Relaxed structures: Mo2SSeTe2

In Mo2SSeTe2, one Mo atom in 8 (next to 3 S and 3 Te) was replaced by Fe, In or Ta. All runs used one cell of 24 atoms, in which the atoms and the lattice relaxed.

Mo2SSeTe2 (P3m1), relaxed in rev-vdW-DF2 (VASP):
{"group": "P3m1", "cell": {"a": 3.383, "c": 13.283}, "sites": [["Mo", "1a", 0, 0, 0.7636], ["Mo", "1c", "2/3", "1/3", 0.254], ["S", "1c", "2/3", "1/3", 0.8739], ["Se", "1a", 0, 0, 0.3768], ["Te", "1a", 0, 0, 0.1114], ["Te", "1c", "2/3", "1/3", 0.6203]]}

Fe substituting for Mo (next to 3 S and 3 Te) in Mo2SSeTe2 (P3m1), 1 in 8, spin-polarized, relaxed in rev-vdW-DF2 (VASP):
{"group": "P3m1", "cell": {"a": 6.773, "c": 13.204}, "sites": [["Fe", "1a", 0, 0, 0.761], ["Mo", "1b", "1/3", "2/3", 0.2527], ["Mo", "3d", 0.0007, 0.5004, 0.7677], ["Mo", "3d", 0.3335, 0.1667, 0.2535], ["S", "1b", "1/3", "2/3", 0.8785], ["S", "3d", 0.3187, 0.1594, 0.8687], ["Se", "1a", 0, 0, 0.3768], ["Se", "3d", 0.0006, 0.5003, 0.3768], ["Te", "1a", 0, 0, 0.1105], ["Te", "1b", "1/3", "2/3", 0.6235], ["Te", "3d", 0.3326, 0.1663, 0.6223], ["Te", "3d", 0.5004, 0.0008, 0.11]]}

In substituting for Mo (next to 3 S and 3 Te) in Mo2SSeTe2 (P3m1), 1 in 8, relaxed in rev-vdW-DF2 (VASP):
{"group": "P3m1", "cell": {"a": 6.88, "c": 13.237}, "sites": [["In", "1a", 0, 0, 0.7889], ["Mo", "1b", "1/3", "2/3", 0.2521], ["Mo", "3d", 0.3338, 0.1669, 0.2516], ["Mo", "3d", 0.5017, 0.0035, 0.7635], ["S", "1b", "1/3", "2/3", 0.8667], ["S", "3d", 0.3645, 0.1822, 0.8809], ["Se", "1a", 0, 0, 0.373], ["Se", "3d", 0.5, 0.0001, 0.3737], ["Te", "1a", 0, 0, 0.1106], ["Te", "1b", "1/3", "2/3", 0.622], ["Te", "3d", 0.0008, 0.5004, 0.1106], ["Te", "3d", 0.3437, 0.1718, 0.6153]]}

Ta substituting for Mo (next to 3 S and 3 Te) in Mo2SSeTe2 (P3m1), 1 in 8, relaxed in rev-vdW-DF2 (VASP):
{"group": "P3m1", "cell": {"a": 6.825, "c": 13.131}, "sites": [["Mo", "1b", "1/3", "2/3", 0.2524], ["Mo", "3d", 0.3336, 0.1668, 0.2527], ["Mo", "3d", 0.5005, 0.001, 0.7659], ["S", "1b", "1/3", "2/3", 0.8735], ["S", "3d", 0.3376, 0.1688, 0.8759], ["Se", "1a", 0, 0, 0.3758], ["Se", "3d", 0.0004, 0.5002, 0.3757], ["Ta", "1a", 0, 0, 0.7685], ["Te", "1a", 0, 0, 0.1098], ["Te", "1b", "1/3", "2/3", 0.622], ["Te", "3d", 0.3367, 0.1684, 0.6199], ["Te", "3d", 0.5001, 0.0001, 0.1093]]}
